Relaxed structures: Co3Cu2

One point defect at a time was put into Co3Cu2: Co vacancy (site 5 of 6); Co vacancy (site 6 of 6); N interstitial. The perfect cell has 30 atoms. Its lattice was held, and the atoms relaxed.

A neutral Co vacancy (site 5 of 6) in Co3Cu2 (Cm), 30-atom cell, spin-polarized, relaxed in r2SCAN:
29
Lattice="-4.6555 -3.7032 0.0102 4.6555 -3.7032 -0.0102 -0.5064 0 9.6506" pbc="T T T"
Co -1.633 -4.939 0.803
Co 3.102 -3.703 0.798
Co -1.633 -2.467 0.803
Co 0.582 -6.161 1.079
Co 0.599 -3.703 1.102
Co 0.582 -1.245 1.079
Cu 2.018 -4.937 2.756
Cu -2.655 -3.703 2.769
Cu 2.018 -2.47 2.756
Co -0.465 -4.942 2.942
Co -0.465 -2.464 2.942
Co 4.195 -3.703 2.955
Cu 0.947 -6.185 4.715
Cu 0.971 -3.703 4.672
Cu 0.947 -1.221 4.715
Cu -1.492 -6.173 4.99
Cu -1.496 -3.703 4.97
Cu -1.492 -1.233 4.99
Co -0.002 -4.918 6.665
Co -0.002 -2.488 6.665
Co -2.561 -4.927 6.932
Co 2.093 -3.703 6.94
Co -2.561 -2.48 6.932
Cu -1.057 -6.179 8.504
Cu -1.057 -1.227 8.504
Cu -1.084 -3.703 8.562
Co 1.1 -4.925 8.86
Co -3.55 -3.703 8.857
Co 1.1 -2.481 8.86

A neutral Co vacancy (site 5 of 6) in Co3Cu2 (Cm), 30-atom cell, spin-polarized, relaxed in PBEsol:
29
Lattice="-4.5686 -3.7215 -0.0163 4.5686 -3.7215 0.0163 -0.4423 0 9.5028" pbc="T T T"
Co -1.559 -4.968 0.76
Co 3.021 -3.721 0.755
Co -1.559 -2.475 0.76
Co 0.527 -6.204 1.088
Co 0.529 -3.721 1.108
Co 0.527 -1.239 1.088
Cu 2.006 -4.964 2.681
Cu -2.569 -3.721 2.668
Cu 2.006 -2.479 2.681
Co -0.442 -4.972 2.938
Co -0.442 -2.471 2.938
Co 4.121 -3.721 2.957
Cu 0.974 -6.221 4.637
Cu 0.998 -3.721 4.59
Cu 0.974 -1.222 4.637
Cu -1.431 -6.208 4.949
Cu -1.443 -3.721 4.921
Cu -1.431 -1.235 4.949
Co 0.048 -4.943 6.536
Co 0.048 -2.5 6.536
Co -2.505 -4.944 6.854
Co 2.05 -3.721 6.87
Co -2.505 -2.499 6.854
Cu -0.97 -6.217 8.338
Cu -0.97 -1.226 8.338
Cu -0.983 -3.721 8.396
Co 1.137 -4.969 8.743
Co -3.408 -3.721 8.711
Co 1.137 -2.474 8.743

A neutral Co vacancy (site 6 of 6) in Co3Cu2 (Cm), 30-atom cell, spin-polarized, relaxed in r2SCAN:
29
Lattice="-4.6555 -3.7032 0.0102 4.6555 -3.7032 -0.0102 -0.5064 0 9.6506" pbc="T T T"
Co -1.62 -4.944 0.791
Co 3.055 -3.703 0.791
Co -1.62 -2.462 0.791
Co 0.572 -6.167 1.082
Co 0.577 -3.703 1.118
Co 0.572 -1.239 1.082
Cu -2.641 -3.703 2.747
Cu 2.021 -4.937 2.766
Cu 2.021 -2.47 2.766
Co -0.461 -4.939 2.937
Co 4.191 -3.703 2.94
Co -0.461 -2.467 2.937
Cu 0.978 -6.164 4.665
Cu 0.999 -3.703 4.726
Cu 0.978 -1.242 4.665
Cu -1.482 -6.177 5.008
Cu -1.476 -3.703 4.971
Cu -1.482 -1.229 5.008
Co 0.006 -4.942 6.66
Co -4.596 -3.703 6.665
Co 0.006 -2.465 6.66
Co -2.57 -4.942 6.951
Co -2.57 -2.464 6.951
Cu -1.103 -6.189 8.505
Cu -1.076 -3.703 8.548
Cu -1.103 -1.218 8.505
Co 1.085 -4.931 8.843
Co 1.085 -2.475 8.843
Co -3.56 -3.703 8.869

A neutral Co vacancy (site 6 of 6) in Co3Cu2 (Cm), 30-atom cell, spin-polarized, relaxed in PBEsol:
29
Lattice="-4.5686 -3.7215 -0.0163 4.5686 -3.7215 0.0163 -0.4423 0 9.5028" pbc="T T T"
Co -1.568 -4.973 0.752
Co 2.989 -3.721 0.76
Co -1.568 -2.47 0.752
Co 0.519 -6.202 1.08
Co 0.513 -3.721 1.121
Co 0.519 -1.241 1.08
Cu 2.003 -4.963 2.685
Cu -2.569 -3.721 2.653
Cu 2.003 -2.48 2.685
Co -0.449 -4.969 2.933
Co -0.449 -2.474 2.933
Co 4.115 -3.721 2.959
Cu 1.001 -6.193 4.601
Cu 1.024 -3.721 4.617
Cu 1.001 -1.25 4.601
Cu -1.413 -3.721 4.915
Cu -1.431 -6.211 4.968
Cu -1.431 -1.231 4.968
Co -4.467 -3.721 6.517
Co 0.076 -4.938 6.554
Co 0.076 -2.505 6.554
Co -2.478 -4.952 6.853
Co -2.478 -2.491 6.853
Cu -1.021 -6.221 8.346
Cu -1.021 -1.222 8.346
Cu -0.994 -3.721 8.399
Co 1.116 -4.959 8.727
Co -3.446 -3.721 8.734
Co 1.116 -2.484 8.727

A neutral N interstitial in Co3Cu2 (Cm), 30-atom cell, spin-polarized, relaxed in r2SCAN:
31
Lattice="-4.6555 -3.7032 0.0102 4.6555 -3.7032 -0.0102 -0.5064 0 9.6506" pbc="T T T"
Co -1.632 -4.995 0.733
Co -1.632 -2.425 0.733
Co 3.091 -3.71 0.772
Co 0.688 -3.71 1.042
Co 0.569 -6.191 1.09
Co 0.569 -1.229 1.09
N -0.968 -3.71 1.914
Cu 2.046 -4.935 2.755
Cu -2.696 -3.71 2.821
Cu 2.046 -2.485 2.755
Co 4.2 -3.71 2.968
Co -0.402 -5.023 3.081
Co -0.402 -2.397 3.081
Cu 1.023 -6.186 4.715
Cu 1.031 -3.71 4.694
Cu 1.023 -1.234 4.715
Cu -1.453 -6.185 5.014
Cu -1.443 -3.71 5.035
Cu -1.453 -1.235 5.014
Co 0.047 -4.943 6.653
Co -4.626 -3.71 6.68
Co 0.047 -2.477 6.653
Co -2.545 -4.939 6.95
Co 2.111 -3.71 6.931
Co -2.545 -2.481 6.95
Cu -1.063 -6.178 8.518
Cu -1.056 -3.71 8.514
Cu -1.063 -1.242 8.518
Co 1.108 -4.95 8.848
Co 1.108 -2.47 8.848
Co -3.564 -3.71 8.863

A neutral N interstitial in Co3Cu2 (Cm), 30-atom cell, spin-polarized, relaxed in PBEsol:
31
Lattice="-4.5686 -3.7215 -0.0163 4.5686 -3.7215 0.0163 -0.4423 0 9.5028" pbc="T T T"
Co -1.566 -5.006 0.729
Co -1.566 -2.451 0.729
Co 3.063 -3.728 0.77
Co 0.65 -3.728 1.035
Co 0.56 -6.231 1.091
Co 0.56 -1.226 1.091
N -0.913 -3.728 1.897
Cu 2.018 -4.956 2.7
Cu 2.018 -2.501 2.7
Cu -2.646 -3.728 2.753
Co -0.407 -5.04 3.008
Co 4.116 -3.728 2.957
Co -0.407 -2.417 3.008
Cu 1.017 -6.21 4.639
Cu 1.02 -3.728 4.618
Cu 1.017 -1.247 4.639
Cu -1.413 -6.214 4.943
Cu -1.413 -1.242 4.943
Cu -1.407 -3.728 4.968
Co 0.078 -4.969 6.537
Co -4.497 -3.728 6.533
Co 0.078 -2.488 6.537
Co -2.466 -4.969 6.857
Co 2.111 -3.728 6.876
Co -2.466 -2.487 6.857
Cu -0.963 -6.207 8.381
Cu -0.967 -3.728 8.361
Cu -0.963 -1.25 8.381
Co 1.16 -4.964 8.723
Co -3.419 -3.728 8.71
Co 1.16 -2.493 8.723
